Relaxed structures: In2GaTe2Se

The amount of Pb in In2GaTe2Se was varied, by putting it in place of one In atom (next to 6 Te) in cells of 24 and 12 atoms. In each cell the atoms and the lattice relaxed.

In2GaTe2Se (P3m1), relaxed in LDA (CP2K):
{"group": "P3m1", "cell": {"a": 4.175, "c": 10.19}, "sites": [["Ga", "1a", 0, 0, 0.3189], ["In", "1b", "1/3", "2/3", 0.0224], ["In", "1c", "2/3", "1/3", 0.6599], ["Se", "1c", "2/3", "1/3", 0.1728], ["Te", "1a", 0, 0, 0.8393], ["Te", "1b", "1/3", "2/3", 0.4866]]}

Pb substituting for In (next to 6 Te) in In2GaTe2Se (P3m1), 12.5% Pb, relaxed in r2SCAN (VASP):
{"group": "P3m1", "cell": {"a": 8.56, "c": 10.449}, "sites": [["Ga", "1c", "2/3", "1/3", 0.3119], ["Ga", "3d", 0.1661, 0.3323, 0.323], ["In", "1b", "1/3", "2/3", 0.0272], ["In", "3d", 0.3325, 0.1663, 0.0204], ["In", "3d", 0.5005, 0.001, 0.6612], ["Pb", "1a", 0, 0, 0.6565], ["Se", "1a", 0, 0, 0.1626], ["Se", "3d", 0.0004, 0.5002, 0.1622], ["Te", "1b", "1/3", "2/3", 0.4976], ["Te", "1c", "2/3", "1/3", 0.8407], ["Te", "3d", 0.1706, 0.3411, 0.8481], ["Te", "3d", 0.3436, 0.1718, 0.4862]]}

Pb substituting for In (next to 6 Te) in In2GaTe2Se (P3m1), 12.5% Pb, relaxed in PBEsol (GPAW):
{"group": "P3m1", "cell": {"a": 8.449, "c": 10.209}, "sites": [["Ga", "1c", "2/3", "1/3", 0.3114], ["Ga", "3d", 0.1656, 0.3311, 0.319], ["In", "1b", "1/3", "2/3", 0.0298], ["In", "3d", 0.0002, 0.5001, 0.6599], ["In", "3d", 0.3336, 0.1668, 0.0218], ["Pb", "1a", 0, 0, 0.659], ["Se", "1a", 0, 0, 0.1715], ["Se", "3d", 0.5004, 0.0008, 0.1722], ["Te", "1b", "1/3", "2/3", 0.4907], ["Te", "1c", "2/3", "1/3", 0.8365], ["Te", "3d", 0.1709, 0.3418, 0.8454], ["Te", "3d", 0.3428, 0.1714, 0.482]]}

Pb substituting for In (next to 6 Te) in In2GaTe2Se (P3m1), 12.5% Pb, relaxed in LDA (CP2K):
{"group": "P3m1", "cell": {"a": 8.404, "c": 10.185}, "sites": [["Ga", "1c", "2/3", "1/3", 0.3121], ["Ga", "3d", 0.1654, 0.3309, 0.3188], ["In", "1b", "1/3", "2/3", 0.0286], ["In", "3d", 0.0002, 0.5001, 0.6601], ["In", "3d", 0.3336, 0.1668, 0.0218], ["Pb", "1a", 0, 0, 0.6591], ["Se", "1a", 0, 0, 0.1716], ["Se", "3d", 0.5005, 0.0011, 0.1723], ["Te", "1b", "1/3", "2/3", 0.4904], ["Te", "1c", "2/3", "1/3", 0.8368], ["Te", "3d", 0.1702, 0.3404, 0.8446], ["Te", "3d", 0.341, 0.1705, 0.4829]]}

Pb substituting for In (next to 6 Te) in In2GaTe2Se (P3m1), 25% Pb, relaxed in r2SCAN (VASP):
12
Lattice="4.2908 0 0 -2.1454 3.716 0 0 0 21.0799" pbc="T T T"
In 0 0 0.139
Se 0 2.477 1.536
Ga 2.145 1.239 3.271
Te 0 0 4.994
Pb 0 2.477 6.907
Te 2.145 1.239 9.202
In 0 0 10.91
Se 0 2.477 12.47
Ga 2.145 1.239 13.936
Te 0 0 15.781
In 0 2.477 17.474
Te 2.145 1.239 19.322

Pb substituting for In (next to 6 Te) in In2GaTe2Se (P3m1), 25% Pb, relaxed in PBEsol (GPAW):
12
Lattice="4.2214 0 0 -2.1107 3.6559 0 0 0 20.6738" pbc="T T T"
In 0 0 0.172
Se 0 2.437 1.606
Ga 2.111 1.219 3.187
Te 0 0 4.817
Pb 0 2.437 6.795
Te 2.111 1.219 8.95
In 0 0 10.693
Se 0 2.437 12.28
Ga 2.111 1.219 13.67
Te 0 0 15.421
In 0 2.437 17.149
Te 2.111 1.219 18.967

Pb substituting for In (next to 6 Te) in In2GaTe2Se (P3m1), 25% Pb, relaxed in LDA (CP2K):
12
Lattice="4.2045 0 0 -2.1023 3.6412 0 0 0 20.5363" pbc="T T T"
In 0 0 0.182
Se 0 2.427 1.616
Ga 2.102 1.214 3.186
Te 0 0 4.822
Pb 0 2.427 6.745
Te 2.102 1.214 8.865
In 0 0 10.596
Se 0 2.427 12.182
Ga 2.102 1.214 13.564
Te 0 0 15.312
In 0 2.427 17.037
Te 2.102 1.214 18.843
